Relaxed structures: AgZn2InSe4

Biaxial strain was applied to AgZn2InSe4 in the (001) plane. Positive strain is tensile. Indices refer to the conventional cell of the ordered crystal (Pm). On the hexagonal axes of the simpler crystal in which Ag and In aren't told apart, (001) is of the type {10-10}. The atoms and the rest of the lattice relaxed, so that the only stress is the imposed one.

AgZn2InSe4 (Pm), -1.2% biaxial strain in the (001) plane, relaxed in LDA (VASP):
{"group": "Pm", "cell": {"a": 6.683, "b": 3.998, "c": 7.12, "beta": 90.1}, "sites": [["Ag", "1b", 0.5245, 0.5, 0.3439], ["In", "1a", 0.4904, 0, 0.8231], ["Se", "1a", 0.3585, 0, 0.4953], ["Se", "1a", 0.8823, 0, 0.8276], ["Se", "1b", 0.3585, 0.5, 0.0166], ["Se", "1b", 0.897, 0.5, 0.3296], ["Zn", "1a", 0.0018, 0, 0.4936], ["Zn", "1b", 0.9911, 0.5, 0.0036]]}

AgZn2InSe4 (Pm), -2.4% biaxial strain in the (001) plane, relaxed in LDA (VASP):
{"group": "Pm", "cell": {"a": 6.601, "b": 3.95, "c": 7.222, "beta": 90.21}, "sites": [["Ag", "1b", 0.5222, 0.5, 0.3444], ["In", "1a", 0.4899, 0, 0.8258], ["Se", "1a", 0.3592, 0, 0.5021], ["Se", "1a", 0.8844, 0, 0.8234], ["Se", "1b", 0.3601, 0.5, 0.0208], ["Se", "1b", 0.898, 0.5, 0.3241], ["Zn", "1a", 0.9998, 0, 0.4911], ["Zn", "1b", 0.9904, 0.5, 0.0016]]}

AgZn2InSe4 (Pm), -3.6% biaxial strain in the (001) plane, relaxed in LDA (VASP):
{"group": "Pm", "cell": {"a": 6.52, "b": 3.901, "c": 7.319, "beta": 90.36}, "sites": [["Ag", "1b", 0.52, 0.5, 0.3457], ["In", "1a", 0.4893, 0, 0.8285], ["Se", "1a", 0.3595, 0, 0.5087], ["Se", "1a", 0.8865, 0, 0.8189], ["Se", "1b", 0.3621, 0.5, 0.0253], ["Se", "1b", 0.899, 0.5, 0.3183], ["Zn", "1a", 0.9974, 0, 0.4885], ["Zn", "1b", 0.9901, 0.5, 0.9995]]}

AgZn2InSe4 (Pm), -3.6% biaxial strain in the (001) plane, other dimensions held, relaxed in LDA (VASP):
{"group": "Pm", "cell": {"a": 6.52, "b": 3.901, "c": 7.026, "beta": 90.06}, "sites": [["Ag", "1b", 0.5278, 0.5, 0.3512], ["In", "1a", 0.4893, 0, 0.8274], ["Se", "1a", 0.3551, 0, 0.5002], ["Se", "1a", 0.8833, 0, 0.8214], ["Se", "1b", 0.3597, 0.5, 0.0255], ["Se", "1b", 0.9004, 0.5, 0.3214], ["Zn", "1a", 0.9958, 0, 0.4906], ["Zn", "1b", 0.9926, 0.5, 0.9956]]}
